Relaxed structures: Hg2MgZn3Se6

The Mg and Zn atoms of Hg2MgZn3Se6 were arranged in different patterns on the sites that they share. All patterns used one cell of 24 atoms with 8 of these sites, and the atoms and the lattice relaxed.

Hg2MgZn3Se6 (P1), P1 order with 50% unlike pairs, relaxed in PBEsol (VASP):
24
Lattice="4.131 -0.0023 5.86 -6.1964 6.1943 2.9275 -6.1992 -6.2003 2.9343" pbc="T T T"
Zn -2.074 -2.116 2.932
Mg -2.062 2.092 2.914
Hg -6.202 6.16 2.961
Se -2.064 -0.079 4.248
Se -6.197 0.019 4.209
Se 2.066 0.021 4.208
Se -6.131 -4.004 4.427
Se -6.202 3.996 4.501
Zn -4.14 -4.089 5.853
Hg -8.251 -0.008 5.878
Hg -4.137 -0.038 5.894
Hg 0.012 -0.006 5.877
Zn -4.126 4.13 5.853
Se -4.138 -2.202 7.435
Se -8.334 2.174 7.375
Se -4.064 2.192 7.354
Se -0.071 2.176 7.374
Se -8.262 -2.125 7.458
Se 0.001 -2.123 7.457
Zn -6.207 -2.12 8.793
Zn -2.062 -2.068 8.786
Mg -6.194 2.088 8.774
Zn -2.073 2.107 8.78
Se -6.196 -0.083 10.109

Hg2MgZn3Se6 (P1), P1 order with 43% unlike pairs, relaxed in PBEsol (VASP):
24
Lattice="4.1364 0.0063 5.8559 -6.1974 6.1927 2.9227 -6.2058 -6.2058 2.9332" pbc="T T T"
Zn -2.103 -2.166 2.913
Mg -2.039 2.056 2.86
Hg -6.175 6.156 2.928
Se -2.071 -0.11 4.215
Se -6.175 -0.037 4.172
Se 2.064 0.079 4.243
Se -6.083 -4.034 4.415
Se -6.293 3.964 4.418
Zn -4.091 -4.086 5.849
Hg -8.238 0.003 5.835
Mg -4.142 4.101 5.828
Hg -4.139 -0.052 5.872
Hg -0.011 -0.024 5.884
Se -8.189 -2.154 7.381
Se -4.109 -2.207 7.418
Se 0.003 -2.217 7.38
Se -8.245 2.143 7.4
Se -4.167 2.095 7.424
Se -0.09 2.183 7.357
Zn -2.035 -2.118 8.745
Zn -6.175 -2.113 8.758
Zn -6.209 2.047 8.78
Zn -2.113 2.052 8.751
Se -6.184 -0.039 10.055
